Magnetic moments of CuMnO3 (R-3)

The starting structure is Materials Project mp-1176440.

VASP relaxed the atoms and the lattice in PBE+U, with PBE PAW potentials (O, Mn_pv, Cu), a 520 eV cutoff, Gaussian smearing of 0.05 eV, U = 3.9 eV on Mn d and 6×6×6 k-points along the computed cell's own vectors. r2SCAN was run once at that geometry, with no U, from the same starting spins. The spins are collinear and spin–orbit coupling is left out, so no moment has an orbital part. An atom's moment is the part within a sphere round it, so the atoms' moments needn't add up to the cell's. In a test, such moments on V to Ni lay typically 0.2 to 0.4 μB from measured ordered moments. In a test, a search of spin orders like the one below ended with antiparallel spins for three in four known antiferromagnets, and with parallel ones for seven in eight ferromagnets.

Computing times, on virtual CPUs of a shared Intel Xeon server
Method | k-points | Work | Runs | Total CPU time
PBE+U (VASP) | 6×6×6 | 1 cell of 10 atoms, relaxed | 7 | 42 min
r2SCAN (VASP) | 6×6×6 | 1 cell of 10 atoms, fixed geometry | 1 | 19 min
A total includes any relaxation, mostly from another method's geometry, and further runs for band edges, spin states, other properties or references, whose cells and meshes can differ.

In a metal, r2SCAN tends to overstate moments. The PBE+U formation energy is against the pure elements, each relaxed by the same method but with no U on Mn. It includes the fitted corrections of Wang et al. (2021) that the Materials Project uses: −0.687 eV for each O and −1.668 eV for each Mn. In a test on known compounds, such values lay typically 0.05 eV per atom from measured enthalpies, and over 0.18 in one case of ten. It doesn't show whether the crystal is stable against other compounds.

Net spin moment of the 10-atom cell: PBE+U gives 4.00 μB, r2SCAN gives 4.00 μB
Formation energy: PBE+U gives −1.429 eV/atom
Volume: PBE+U gives 10.06 Å³ per atom

In PBE+U the state given has antiparallel spins that don't cancel, and no gap or one of under 0.1 eV. Its spins started with sizes of 5 μB on Mn and 1 μB on Cu. The crystal was first relaxed from a start with parallel spins, and two other patterns of signs were then tried at that geometry. The lower lay 111 meV per atom of Cu or Mn below the first state, so it was relaxed in its turn and is the one given. The first had parallel spins, with a net moment of 8.00 μB for this cell. An order that wasn't tried may lie lower. The relaxation kept the symmetry of the atoms and their starting spins. Any distortions of under 0.02 Å were then averaged out.

The crystal is trigonal, R-3 (No. 148, hexagonal axes), with a = 5.029 Å, c = 13.776 Å. These and the sites are of the conventional cell, and the computed one has 10 atoms.

Element | Site | Position | Spin moment in PBE+U (μB) | Spin moment in r2SCAN (μB)
O | 18f | 0.3540, 0.0362, 0.0878 | −0.24 | −0.16
Mn | 6c | 0, 0, 0.1558 | 3.37 | 3.07
Cu | 6c | 0, 0, 0.3573 | −0.64 | −0.63